Computed properties of In3BiSe (P21/m)

The starting structure is a calculated one from the Alexandria database (agm005878107).

Structure relaxed by PBEsol in our DFT code. Relaxed separately: the machine-learned potential PET-MAD-S 1.6.

Computing times, on virtual CPUs of a shared AMD EPYC server
Method | k-points | One run
PBEsol (our DFT code) | 4×6×3 | 57 s on 1 CPU
r2SCAN (VASP) | 4×6×3 | not given
HSE06 (our DFT code) | 3×4×2 | 71 s on 2 CPUs
PET-MAD-S 1.6 | n/a | under 1 s on 1 CPU
One run is the wall time to compute the 10-atom cell from scratch, at fixed geometry with those k-points, plus any analysis of its bands, orbitals and charges, which differs between methods. Semilocal runs correct the energies, forces and stresses of HSE06 (our DFT code) for a coarse k-mesh, and a single run's time leaves them out.

The crystal is monoclinic (P21/m). Its primitive cell in fractional coordinates:
a, b, c = 6.789, 4.427, 10.09 Å; α, β, γ = 90°, 107°, 90°
Se 0.9721 0.75 0.653
Se 0.0279 0.25 0.347
In 0.0383 0.75 0.1795
In 0.9617 0.25 0.8205
In 0.3031 0.75 0.5249
In 0.6969 0.25 0.4751
In 0.6585 0.75 0.9687
In 0.3415 0.25 0.0313
Bi 0.491 0.75 0.2302
Bi 0.509 0.25 0.7698

At 0 K, PBEsol finds no imaginary vibration at the zone centre.

Property | PBEsol | PET-MAD-S 1.6
Formation energy (eV/atom) | −0.124 | −0.244
Volume per atom (Å³) | 29.00 | 31.16
Bulk modulus (GPa) | 25 | 24
Shear modulus (GPa) | 12 | 11
Debye temperature from elasticity (K) | 139 | 138
Highest TO phonon at Γ (cm⁻¹) | 174 | 181

It has no band gap in PBEsol.